Relaxed structures: Ca2ScPt4Al3

One point defect at a time was put into Ca2ScPt4Al3: Al vacancy (8-fold site); Sc-on-Al antisite (8-fold site). The perfect cell has 30 atoms. Its lattice was held, and the atoms relaxed.

Ca2ScPt4Al3 (P-4m2), relaxed in r2SCAN (VASP):
{"group": "P-4m2", "cell": {"a": 4.255, "c": 10.76}, "sites": [["Al", "1b", 0.5, 0.5, 0], ["Al", "2g", 0, 0.5, 0.3785], ["Ca", "2g", 0, 0.5, 0.7352], ["Pt", "1c", 0.5, 0.5, 0.5], ["Pt", "1d", 0, 0, 0.5], ["Pt", "2g", 0, 0.5, 0.146], ["Sc", "1a", 0, 0, 0]]}

Ca2ScPt4Al3 (P-4m2), relaxed in PBEsol (VASP):
{"group": "P-4m2", "cell": {"a": 4.157, "c": 10.995}, "sites": [["Al", "1b", 0.5, 0.5, 0], ["Al", "2g", 0, 0.5, 0.3734], ["Ca", "2g", 0, 0.5, 0.7403], ["Pt", "1c", 0.5, 0.5, 0.5], ["Pt", "1d", 0, 0, 0.5], ["Pt", "2g", 0, 0.5, 0.1462], ["Sc", "1a", 0, 0, 0]]}

A neutral Al vacancy (8-fold site) in Ca2ScPt4Al3 (P-4m2), 30-atom cell, relaxed in r2SCAN (VASP):
{"group": "C222", "cell": {"a": 6.018, "b": 18.054, "c": 10.76}, "sites": [["Al", "4g", 0, 0.1695, 0], ["Al", "4k", 0.25, 0.25, 0.3715], ["Al", "8l", 0.249, 0.4154, 0.6159], ["Ca", "4k", 0.25, 0.25, 0.7413], ["Ca", "8l", 0.2465, 0.419, 0.2679], ["Pt", "2c", 0, 0.5, 0.5], ["Pt", "2d", 0, 0, 0.5], ["Pt", "4h", 0, 0.1689, 0.5], ["Pt", "4h", 0, 0.3303, 0.5], ["Pt", "4k", 0.25, 0.25, 0.1397], ["Pt", "8l", 0.2193, 0.0902, 0.8448], ["Sc", "2a", 0, 0, 0], ["Sc", "4g", 0, 0.3438, 0]]}

A neutral Al vacancy (8-fold site) in Ca2ScPt4Al3 (P-4m2), 30-atom cell, relaxed in PBEsol (VASP):
{"group": "C222", "cell": {"a": 5.879, "b": 17.637, "c": 10.995}, "sites": [["Al", "4g", 0, 0.1701, 0], ["Al", "4k", 0.25, 0.25, 0.3672], ["Al", "8l", 0.2496, 0.4153, 0.6215], ["Ca", "4k", 0.25, 0.25, 0.7464], ["Ca", "8l", 0.2453, 0.4192, 0.263], ["Pt", "2c", 0, 0.5, 0.5], ["Pt", "2d", 0, 0, 0.5], ["Pt", "4h", 0, 0.1688, 0.5], ["Pt", "4h", 0, 0.3308, 0.5], ["Pt", "4k", 0.25, 0.25, 0.1399], ["Pt", "8l", 0.2197, 0.0893, 0.845], ["Sc", "2a", 0, 0, 0], ["Sc", "4g", 0, 0.3457, 0]]}

A neutral Sc-on-Al antisite (8-fold site) in Ca2ScPt4Al3 (P-4m2), 30-atom cell, relaxed in r2SCAN (VASP):
{"group": "C222", "cell": {"a": 6.018, "b": 18.054, "c": 10.76}, "sites": [["Al", "4g", 0, 0.1657, 0], ["Al", "4k", 0.25, 0.25, 0.3811], ["Al", "8l", 0.2481, 0.4174, 0.6213], ["Ca", "4k", 0.25, 0.25, 0.7314], ["Ca", "8l", 0.2475, 0.0851, 0.2689], ["Pt", "2c", 0, 0.5, 0.5], ["Pt", "2d", 0, 0, 0.5], ["Pt", "4h", 0, 0.1656, 0.5], ["Pt", "4h", 0, 0.3337, 0.5], ["Pt", "4k", 0.25, 0.25, 0.1492], ["Pt", "8l", 0.2452, 0.0864, 0.854], ["Sc", "2a", 0, 0, 0], ["Sc", "2b", 0, 0.5, 0], ["Sc", "4g", 0, 0.328, 0]]}

A neutral Sc-on-Al antisite (8-fold site) in Ca2ScPt4Al3 (P-4m2), 30-atom cell, relaxed in PBEsol (VASP):
{"group": "C222", "cell": {"a": 5.879, "b": 17.637, "c": 10.995}, "sites": [["Al", "4g", 0, 0.1657, 0], ["Al", "4k", 0.25, 0.25, 0.3758], ["Al", "8l", 0.2479, 0.4175, 0.6269], ["Ca", "4k", 0.25, 0.25, 0.7353], ["Ca", "8l", 0.2484, 0.0847, 0.2638], ["Pt", "2c", 0, 0.5, 0.5], ["Pt", "2d", 0, 0, 0.5], ["Pt", "4h", 0, 0.1655, 0.5], ["Pt", "4h", 0, 0.3339, 0.5], ["Pt", "4k", 0.25, 0.25, 0.149], ["Pt", "8l", 0.2451, 0.0864, 0.8538], ["Sc", "2a", 0, 0, 0], ["Sc", "2b", 0, 0.5, 0], ["Sc", "4g", 0, 0.3282, 0]]}
